Orthorhombic Ti3Pt3GeSi2 from first principles

The starting structure is that of TiPtSi (F-43m), with 1/3 of the Si replaced by Ge in one ordered arrangement.

How was it computed?
The geometry is from r2SCAN (our DFT code, 500 eV cutoff) under symmetry constraints. Single-point runs followed with the hybrid HSE06 (VASP).

Computing times, on virtual CPUs of a shared AMD EPYC server
Method | k-points | One run
r2SCAN (our DFT code) | 7×7×7 | 1.7 min on 1 CPU
LAK (VASP) | 7×7×7 | not given
HSE06 (VASP) | 4×4×4 | not given
sX-LDA (VASP) | 4×4×4 | not given
One run is the wall time to compute the 9-atom cell from scratch, at fixed geometry with those k-points, plus any analysis of its bands, orbitals and charges, which differs between methods.

Spin-orbit coupling is left out of the properties listed below, though the crystal holds Pt. For the thermal conductivity, force constants were fitted to randomly displaced supercells, with k-meshes of their own, for the phonons' Boltzmann equation with three-phonon, four-phonon and isotope scattering. The crystal is perfect, ordered and at its 0 K volume, and conduction and scattering by electrons are left out. With r2SCAN or PBEsol, half of about 90 measured crystals came within a fifth and nine in ten within a factor of 2, not counting the softest and most anharmonic, for which no value is given. A random alloy can conduct several times less than an ordered one, and tens of times less if its masses differ widely. A learned potential lacks long-range dipole forces, and is typically 10 to 25% from DFT.

Where are the atoms?
The crystal is orthorhombic (Imm2). Its primitive cell in POSCAR format:
Ti3Pt3GeSi2
1.0
-4.1657 0 0
0 0 -5.8952
2.0828 -6.2519 -2.9476
Si Ti Ge Pt
2 3 1 3
Direct
0.167 0.8332 0.3339
0.833 0.1672 0.6661
0.8337 0.6677 0.6673
0.1663 0.3351 0.3327
0.5 0.9972 0
0.5 0.5 0
0.67 0.5846 0.34
0 0.2404 0
0.33 0.9246 0.66

What does the calculation predict?
Band gap (eV): r2SCAN gives 1.10, HSE06 gives 1.69
Formation energy (eV/atom): r2SCAN gives −1.037
Volume per atom (Å³): r2SCAN gives 17.06
Mean lattice thermal conductivity at 300 K (W/(m K)): r2SCAN gives 22.7

In r2SCAN the gap is indirect; the valence edge is mainly Ti d; the conduction edge is mainly Ti d.

What is known of its stability?
At 0 K, r2SCAN finds no imaginary vibration at the zone centre.